Triclinic ZnGa2SSe3 from first principles

The starting structure is a calculated one from the Open Quantum Materials Database.

Method
Structure relaxed by r2SCAN in our DFT code. Also run on that structure: the hybrid HSE06 (our DFT code). Relaxed separately: PBEsol (our DFT code) and the machine-learned potential PET-OMat-S.

Computing times, on virtual CPUs of a shared AMD EPYC server
Method | k-points | One run
r2SCAN (our DFT code) | 5×5×5 | 1.8 min on 1 CPU
PBEsol (our DFT code) | 5×5×5 | 75 s on 1 CPU
mBJ (VASP) | 5×5×5 | not given
MS-B86bl (VASP) | 5×5×5 | not given
B3PW91 (VASP) | 3×3×3 | not given
HSE06 (our DFT code) | 3×3×3 | 59 s on 1 CPU
PET-OMat-S | n/a | under 1 s on 1 CPU
One run is the wall time to compute the 7-atom cell from scratch, at fixed geometry with those k-points, plus any analysis of its bands, orbitals and charges, which differs between methods.

The formation energy's elemental references include the S8 molecule.

Structure
The crystal is triclinic (P1). Its primitive cell in POSCAR format:
ZnGa2SSe3
1.0
5.4978 -0.0012 0.004
-0.0589 5.5161 -0.0016
-2.6727 -2.7857 5.3981
S Zn Ga Se
1 1 2 3
Direct
0.6275 0.6275 0.7505
0.0003 0.0006 0.9993
0.512 0.5121 0.0015
0.7551 0.267 0.5093
0.1377 0.1194 0.7355
0.3806 0.8771 0.2694
0.8998 0.4082 0.2692

Zn has 1 S at 2.35 and 3 Se at 2.46 to 2.47 Å; Ga has 1 S at 2.30 and 3 Se at 2.41 to 2.42 Å.

Stability
At 0 K, r2SCAN finds no imaginary vibration at the zone centre.

Properties
Property | r2SCAN | HSE06 | PBEsol | PET-OMat-S
Band gap (eV) | 2.20 | 2.70 | 1.61 | n/a
Formation energy (eV/atom) | −0.802 | n/a | −0.652 | −0.662
Volume per atom (Å³) | 23.39 | n/a | 22.75 | 24.26
Mean static permittivity | 9.5 | n/a | 10.6 | n/a
Bulk modulus (GPa) | n/a | n/a | 44 | 38
Harmonic-mean electron mass (m_e) | 0.185 | n/a | 0.149 | n/a
Harmonic-mean hole mass (m_e) | 0.39 | n/a | 0.31 | n/a
Mean electronic permittivity | 6.43 | n/a | 7.57 | n/a
Shear modulus (GPa) | n/a | n/a | 27 | 25

In r2SCAN the gap is direct; the valence edge is mainly Se p.